Relaxed structures: Ba5Sr2

The outermost plane of Ba on both faces of a (11-20) film of Ba5Sr2 was replaced by K, Ca or La. The film has 21 atoms in its cell. They relaxed, at the in-plane lattice that an earlier step gave it.

A (11-20) film of Ba5Sr2, about 10 Å thick ({110} on the underlying cubic axes), relaxed in PBEsol:
21
Lattice="10.5073 0.0001 0 -4.4361 10.9615 0 0 0 19.8273" pbc="T T F"
Ba 7.17 0.803 6.527
Ba 0.574 2.338 6.507
Ba -2.218 5.481 6.538
Ba 5.497 8.623 6.507
Ba -1.098 10.158 6.527
Sr 4.396 3.915 6.709
Sr 1.675 7.046 6.709
Ba 0 0 9.914
Sr 3.872 1.52 9.914
Ba 7.705 3.14 9.914
Ba 1.117 4.647 9.914
Ba 4.954 6.315 9.914
Ba -1.633 7.822 9.914
Sr 2.199 9.441 9.914
Sr 4.396 3.915 13.119
Sr 1.675 7.046 13.119
Ba 7.17 0.803 13.301
Ba 0.574 2.338 13.32
Ba -2.218 5.481 13.29
Ba 5.497 8.623 13.32
Ba -1.098 10.158 13.301

A (11-20) film of Ba5Sr2, about 10 Å thick ({110} on the underlying cubic axes), with K for the outermost Ba, relaxed in PBEsol:
21
Lattice="10.5073 0.0001 0 -4.4361 10.9615 0 0 0 19.8132" pbc="T T F"
K -2.218 5.481 6.139
K 0.521 2.432 6.181
K 5.55 8.53 6.181
K 7.203 0.696 6.28
K -1.132 10.265 6.28
Sr 4.405 3.906 6.844
Sr 1.666 7.056 6.844
Ba 0 0 9.907
Sr 3.857 1.357 9.907
Ba 7.568 3.252 9.907
Ba 1.241 4.434 9.907
Ba 4.83 6.527 9.907
Ba -1.497 7.709 9.907
Sr 2.214 9.604 9.907
Sr 4.405 3.906 12.97
Sr 1.666 7.056 12.97
K 7.203 0.696 13.533
K -1.132 10.265 13.533
K 0.521 2.432 13.632
K 5.55 8.53 13.632
K -2.218 5.481 13.675

A (11-20) film of Ba5Sr2, about 10 Å thick ({110} on the underlying cubic axes), with Ca for the outermost Ba, relaxed in PBEsol:
21
Lattice="10.5073 0.0001 0 -4.4361 10.9615 0 0 0 19.8132" pbc="T T F"
Sr 4.427 3.792 6.682
Sr 1.645 7.17 6.682
Ca 7.212 0.647 6.883
Ca 0.457 2.315 6.873
Ca -2.218 5.481 6.903
Ca 5.615 8.646 6.873
Ca -1.141 10.315 6.883
Ba 0 0 9.907
Sr 3.884 1.562 9.907
Ba 7.776 3.062 9.907
Ba 1.08 4.734 9.907
Ba 4.992 6.228 9.907
Ba -1.704 7.899 9.907
Sr 2.187 9.4 9.907
Ca 7.212 0.647 12.93
Ca 0.457 2.315 12.941
Ca -2.218 5.481 12.91
Ca 5.615 8.646 12.941
Ca -1.141 10.315 12.93
Sr 4.427 3.792 13.131
Sr 1.645 7.17 13.131

A (11-20) film of Ba5Sr2, about 10 Å thick ({110} on the underlying cubic axes), with La for the outermost Ba, relaxed in PBEsol:
21
Lattice="10.5073 0.0001 0 -4.4361 10.9615 0 0 0 19.8132" pbc="T T F"
La 7.845 0.829 6.834
Sr 4.369 3.487 6.785
Sr 1.702 7.475 6.785
La -1.773 10.133 6.834
La 0.312 1.719 6.885
La 5.759 9.243 6.885
La -2.218 5.481 7.596
Ba 0 0 9.907
Sr 3.783 1.272 9.907
Ba 7.427 2.943 9.907
Ba 1.066 4.406 9.907
Ba 5.006 6.556 9.907
Ba -1.356 8.019 9.907
Sr 2.289 9.69 9.907
La -2.218 5.481 12.217
La 0.312 1.719 12.928
La 5.759 9.243 12.928
La 7.845 0.829 12.979
Sr 4.369 3.487 13.028
Sr 1.702 7.475 13.028
La -1.773 10.133 12.979
